Crystal record: YInN2 (Imm2)

YInN2 was modelled from ScInN2 (P4/nmm; itself made from ScN by substitution) by replacing Sc by Y, then rearranging the Y and In atoms into a pattern of space group Imm2.

The DFT code relaxed the cell in PBE, with the DFT code's soft PAW datasets, plane waves to 420 eV, Gaussian smearing of 0.1 eV. That geometry also served for r2SCAN. A copy was also relaxed with the machine-learned potential SevenNet-0.

Computing times, on virtual CPUs of a shared Intel Xeon (Granite Rapids) server
Method | k-points | One run
PBE | 7×7×7 | 4.3 min on 2 CPUs
r2SCAN | 7×7×7 | 3.4 min on 1 CPU
SevenNet-0 | n/a | under 1 s on 1 CPU
One run is the wall time to compute the 16-atom cell from scratch, at fixed geometry with those k-points, plus any analysis of its bands, orbitals and charges, which differs between methods.

The crystal is orthorhombic (Imm2). Its primitive cell in POSCAR format:
YInN2
1.0
3.4281 -3.4281 0
3.4296 3.4296 0
-3.4288 -0.0008 9.5266
N Y In
8 4 4
Direct
0.1965 0.1965 0.8929
0.6906 0.6906 0.8812
0.3147 0.8147 0.1294
0.8161 0.3161 0.1322
0.9417 0.9417 0.3835
0.4395 0.4395 0.379
0.5655 0.0655 0.631
0.068 0.568 0.636
0.069 0.069 0.6381
0.5677 0.5677 0.6355
0.4388 0.9388 0.3776
0.8135 0.8135 0.127
0.9408 0.4408 0.3816
0.6921 0.1921 0.8842
0.1938 0.6938 0.8876
0.3168 0.3168 0.1336

Y has 6 N at 2.34 to 2.44 Å; In has 6 N at 2.29 to 2.43 Å.

Property | Method and value
Band gap (eV) | PBE gives 0.04, r2SCAN gives 0.40
Formation energy (eV/atom) | PBE gives −0.665, SevenNet-0 gives −0.766
Volume per atom (Å³) | PBE gives 14.00, SevenNet-0 gives 13.97
Bulk modulus (GPa) | SevenNet-0 gives 155
Harmonic-mean electron mass (m_e) | r2SCAN gives 0.084

The PBE gap is so narrow that the bands may be crossed or inverted.

At 0 K, SevenNet-0 finds no imaginary vibration in a supercell of 64 atoms. In PBE another ordering, of space group P4/nmm, lies 24 meV/atom lower.